Relaxed structures: LaAs2

In LaAs2, every As atom was replaced by Sb or Bi. Each began in the structure of LaAs2, and the atoms and the lattice relaxed within its symmetry.

LaAs2 (P21/c), relaxed in PBEsol (VASP):
{"group": "P2_1/c", "cell": {"a": 4.183, "b": 6.834, "c": 10.636, "beta": 107.08}, "sites": [["As", "4e", 0.2732, 0.1226, 0.9486], ["As", "4e", 0.4622, 0.6508, 0.1748], ["La", "4e", 0.0908, 0.6803, 0.8635]]}
